Relaxed structures: Ni2Cu3

Films of Ni2Cu3 with (001) faces were cut to different thicknesses. Each has the bulk's composition, and bare surfaces. Indices refer to the conventional cell of the ordered crystal (Immm). On the cubic axes of the simpler crystal in which Ni and Cu aren't told apart, (001) is of the type {110}. The in-plane lattice was held at the bulk's, and all atoms relaxed.

Ni2Cu3 (Immm), relaxed in PBEsol (GPAW):
{"group": "Immm", "cell": {"a": 2.489, "b": 3.543, "c": 12.422}, "sites": [["Cu", "2c", 0, 0, 0.5], ["Cu", "4i", 0, 0, 0.3008], ["Ni", "4i", 0, 0, 0.0989]]}

The (001) surface of Ni2Cu3 (Immm), 6.2 Å film, relaxed in PBEsol (GPAW):
5
Lattice="3.5426 0 0 0 2.4893 0 0 0 17.9411" pbc="T T F"
Cu 0 0 6.538
Ni 1.771 1.245 7.705
Cu 0 0 8.971
Ni 1.771 1.245 10.236
Cu 0 0 11.403

The (001) surface of Ni2Cu3 (Immm), 12.4 Å film, relaxed in PBEsol (GPAW):
10
Lattice="3.5426 0 0 0 2.4893 0 0 0 24.1421" pbc="T T F"
Cu 0 0 6.532
Ni 1.771 1.245 7.7
Cu 0 0 8.965
Ni 1.771 1.245 10.195
Cu 0 0 11.438
Cu 1.771 1.245 12.705
Ni 0 0 13.947
Cu 1.771 1.245 15.177
Ni 0 0 16.442
Cu 1.771 1.245 17.61

The (001) surface of Ni2Cu3 (Immm), 18.6 Å film, relaxed in PBEsol (GPAW):
15
Lattice="3.5426 0 0 0 2.4893 0 0 0 30.3432" pbc="T T F"
Cu 0 0 6.522
Ni 1.771 1.245 7.691
Cu 0 0 8.955
Ni 1.771 1.245 10.184
Cu 0 0 11.428
Cu 1.771 1.245 12.695
Ni 0 0 13.939
Cu 1.771 1.245 15.172
Ni 0 0 16.404
Cu 1.771 1.245 17.648
Cu 0 0 18.915
Ni 1.771 1.245 20.159
Cu 0 0 21.388
Ni 1.771 1.245 22.652
Cu 0 0 23.821
